Crystal record: Co3Ni5B8 (Cm)

This crystal was modelled from FeB (Pnma) by replacing 37.5% of the Fe by Co in an ordered pattern, then replacing Fe by Ni.

We optimised the atoms and lattice with plane-wave r2SCAN in VASP, keeping the symmetry. For comparison we relaxed it with PBEsol (VASP) and the machine-learned potential PET-OMat-S.

Computing times, on virtual CPUs of a shared Intel Xeon server
Method | k-points | One run
r2SCAN (VASP) | 6×6×6 | not given
r2SCAN (GPAW) | 6×6×6 | 8.2 min on 8 CPUs
PBEsol (VASP) | 6×6×6 | not given
OFR2 (VASP) | 6×6×6 | not given
PET-OMat-S | n/a | under 1 s on 1 CPU
PBEsol+DMFT (w2dynamics) | 8×8×6 | not given
One run is the wall time to compute the 16-atom cell from scratch, at fixed geometry with those k-points, plus any analysis of its bands, orbitals and charges, which differs between methods. DMFT's k-points and times are for primitive cells, which can have fewer atoms, and one run covers its bands and all the iterations of its loop.

The properties listed below are for a state with no moment on Co or Ni. The density of states is a broadened average over interpolated bands, and can be 20% or more from the value at the Fermi level itself. A review of the runs doubts the density of states, as the average over energy may be far from the value at the Fermi level itself, and can even change the other way.

Formation energy (eV/atom): r2SCAN gives −0.258, PBEsol gives −0.361, PET-OMat-S gives −0.286
Volume per atom (Å³): r2SCAN gives 7.79, PBEsol gives 7.74, PET-OMat-S gives 7.92
Bulk modulus (GPa): PET-OMat-S gives 274
Density of states within 0.4 eV of E_F (states/eV per atom): r2SCAN gives 0.47, PBEsol gives 0.49

It has no band gap in r2SCAN, and the states at the Fermi level are mainly Co d and Ni d. Dynamical mean-field theory (PBEsol+DMFT in w2dynamics; U = 7.3 eV and J = 0.88 eV on Co d; U = 8.5 eV and J = 0.93 eV on Ni d) describes the paramagnet at 600 K. Such results depend on U and J. The paramagnet is a Fermi liquid. It has a mass enhancement of 1.3 and no large unscreened d moment.

At 0 K, PET-OMat-S finds no imaginary vibration at the zone centre.

The crystal is monoclinic, Cm (No. 8), with a = 7.784 Å, b = 5.932 Å, c = 5.402 Å, β = 90.2°. Its sites are B 2a (0.434, 0, 0.964), 2a (0.935, 0, 0.969), 4b (0.312, 0.251, 0.030), 4b (0.186, 0.250, 0.536), 2a (0.570, 0, 0.469), 2a (0.064, 0, 0.469); Co 2a (0.185, 0, 0.822), 2a (0.685, 0, 0.822), 2a (0.816, 0, 0.318); Ni 4b (0.063, 0.252, 0.180), 4b (0.436, 0.249, 0.677), 2a (0.315, 0, 0.321).